Relaxed structures: CuHf2Bi3

In CuHf2Bi3, one Bi atom in 12 (8-fold site) was replaced by Ge, As or Sb. All runs used one cell of 24 atoms, in which the atoms and the lattice relaxed.

CuHf2Bi3 (P-4m2), relaxed in PBEsol:
{"group": "P-4m2", "cell": {"a": 3.986, "c": 8.635}, "sites": [["Bi", "1b", 0.5, 0.5, 0], ["Bi", "2g", 0, 0.5, 0.626], ["Cu", "1a", 0, 0, 0], ["Hf", "2g", 0, 0.5, 0.2599]]}

CuHf2Bi3 (P-4m2), relaxed in r2SCAN+D3(BJ)+SOC:
{"group": "P-4m2", "cell": {"a": 4.003, "c": 8.632}, "sites": [["Bi", "1b", 0.5, 0.5, 0], ["Bi", "2g", 0, 0.5, 0.6288], ["Cu", "1a", 0, 0, 0], ["Hf", "2g", 0, 0.5, 0.2609]]}

CuHf2Bi3 (P-4m2), relaxed in HSE06:
{"group": "P-4m2", "cell": {"a": 4.033, "c": 8.686}, "sites": [["Bi", "1b", 0.5, 0.5, 0], ["Bi", "2g", 0, 0.5, 0.6273], ["Cu", "1a", 0, 0, 0], ["Hf", "2g", 0, 0.5, 0.2626]]}

Ge substituting for Bi (8-fold site) in CuHf2Bi3 (P-4m2), 1 in 12, relaxed in r2SCAN:
{"group": "I-4m2", "cell": {"a": 8.001, "c": 17.33}, "sites": [["Bi", "2b", 0, 0, 0.5], ["Bi", "4f", 0, 0.5, 0.0015], ["Bi", "8i", 0, 0.25, 0.1877], ["Bi", "8i", 0, 0.256, 0.6849], ["Cu", "8g", 0.2397, 0.2397, 0], ["Ge", "2a", 0, 0, 0], ["Hf", "8i", 0, 0.2364, 0.8762], ["Hf", "8i", 0, 0.2479, 0.3691]]}

Ge substituting for Bi (8-fold site) in CuHf2Bi3 (P-4m2), 1 in 12, relaxed in PBEsol:
{"group": "I-4m2", "cell": {"a": 7.923, "c": 17.163}, "sites": [["Bi", "2b", 0, 0, 0.5], ["Bi", "4f", 0, 0.5, 0.0011], ["Bi", "8i", 0, 0.2507, 0.1885], ["Bi", "8i", 0, 0.256, 0.6863], ["Cu", "8g", 0.2402, 0.2402, 0], ["Ge", "2a", 0, 0, 0], ["Hf", "8i", 0, 0.2365, 0.8763], ["Hf", "8i", 0, 0.2479, 0.37]]}

Ge substituting for Bi (8-fold site) in CuHf2Bi3 (P-4m2), 1 in 12, relaxed in HSE06:
{"group": "I-4m2", "cell": {"a": 8.01, "c": 17.286}, "sites": [["Bi", "2b", 0, 0, 0.5], ["Bi", "4f", 0, 0.5, 0.0012], ["Bi", "8i", 0, 0.2504, 0.1875], ["Bi", "8i", 0, 0.2554, 0.6856], ["Cu", "8g", 0.2404, 0.2404, 0], ["Ge", "2a", 0, 0, 0], ["Hf", "8i", 0, 0.2381, 0.8743], ["Hf", "8i", 0, 0.2481, 0.3686]]}

As substituting for Bi (8-fold site) in CuHf2Bi3 (P-4m2), 1 in 12, relaxed in r2SCAN:
{"group": "I-4m2", "cell": {"a": 8.014, "c": 17.242}, "sites": [["As", "2a", 0, 0, 0], ["Bi", "2b", 0, 0, 0.5], ["Bi", "4f", 0, 0.5, 0.0017], ["Bi", "8i", 0, 0.2493, 0.1874], ["Bi", "8i", 0, 0.2565, 0.685], ["Cu", "8g", 0.2433, 0.2433, 0], ["Hf", "8i", 0, 0.2367, 0.877], ["Hf", "8i", 0, 0.2476, 0.369]]}

As substituting for Bi (8-fold site) in CuHf2Bi3 (P-4m2), 1 in 12, relaxed in PBEsol:
{"group": "I-4m2", "cell": {"a": 7.934, "c": 17.09}, "sites": [["As", "2a", 0, 0, 0], ["Bi", "2b", 0, 0, 0.5], ["Bi", "4f", 0, 0.5, 0.0013], ["Bi", "8i", 0, 0.25, 0.1882], ["Bi", "8i", 0, 0.2565, 0.6864], ["Cu", "8g", 0.2431, 0.2431, 0], ["Hf", "8i", 0, 0.2365, 0.8772], ["Hf", "8i", 0, 0.2477, 0.3698]]}

As substituting for Bi (8-fold site) in CuHf2Bi3 (P-4m2), 1 in 12, relaxed in HSE06:
{"group": "I-4m2", "cell": {"a": 8.027, "c": 17.179}, "sites": [["As", "2a", 0, 0, 0], ["Bi", "2b", 0, 0, 0.5], ["Bi", "4f", 0, 0.5, 0.0013], ["Bi", "8i", 0, 0.2498, 0.1871], ["Bi", "8i", 0, 0.2559, 0.6856], ["Cu", "8g", 0.2433, 0.2433, 0], ["Hf", "8i", 0, 0.238, 0.8752], ["Hf", "8i", 0, 0.2478, 0.3684]]}

Sb substituting for Bi (8-fold site) in CuHf2Bi3 (P-4m2), 1 in 12, relaxed in r2SCAN:
{"group": "I-4m2", "cell": {"a": 8.033, "c": 17.383}, "sites": [["Bi", "2b", 0, 0, 0.5], ["Bi", "4f", 0, 0.5, 0.0004], ["Bi", "8i", 0, 0.2501, 0.1863], ["Bi", "8i", 0, 0.2517, 0.6859], ["Cu", "8g", 0.2456, 0.2456, 0], ["Hf", "8i", 0, 0.2463, 0.8715], ["Hf", "8i", 0, 0.2492, 0.3695], ["Sb", "2a", 0, 0, 0]]}

Sb substituting for Bi (8-fold site) in CuHf2Bi3 (P-4m2), 1 in 12, relaxed in PBEsol:
{"group": "I-4m2", "cell": {"a": 7.952, "c": 17.229}, "sites": [["Bi", "2b", 0, 0, 0.5], ["Bi", "4f", 0, 0.5, 0.0003], ["Bi", "8i", 0, 0.2503, 0.1874], ["Bi", "8i", 0, 0.2518, 0.6871], ["Cu", "8g", 0.2458, 0.2458, 0], ["Hf", "8i", 0, 0.2462, 0.8721], ["Hf", "8i", 0, 0.2493, 0.3702], ["Sb", "2a", 0, 0, 0]]}

Sb substituting for Bi (8-fold site) in CuHf2Bi3 (P-4m2), 1 in 12, relaxed in r2SCAN+D3(BJ)+SOC:
{"group": "I-4m2", "cell": {"a": 7.986, "c": 17.228}, "sites": [["Bi", "2b", 0, 0, 0.5], ["Bi", "4f", 0, 0.5, 0.0004], ["Bi", "8i", 0, 0.2503, 0.1859], ["Bi", "8i", 0, 0.2517, 0.6853], ["Cu", "8g", 0.2453, 0.2453, 0], ["Hf", "8i", 0, 0.2462, 0.8714], ["Hf", "8i", 0, 0.2493, 0.3696], ["Sb", "2a", 0, 0, 0]]}

Sb substituting for Bi (8-fold site) in CuHf2Bi3 (P-4m2), 1 in 12, relaxed in HSE06:
{"group": "I-4m2", "cell": {"a": 8.049, "c": 17.318}, "sites": [["Bi", "2b", 0, 0, 0.5], ["Bi", "4f", 0, 0.5, 0.0003], ["Bi", "8i", 0, 0.2502, 0.1864], ["Bi", "8i", 0, 0.2515, 0.6863], ["Cu", "8g", 0.246, 0.246, 0], ["Hf", "8i", 0, 0.2467, 0.8705], ["Hf", "8i", 0, 0.2493, 0.3687], ["Sb", "2a", 0, 0, 0]]}
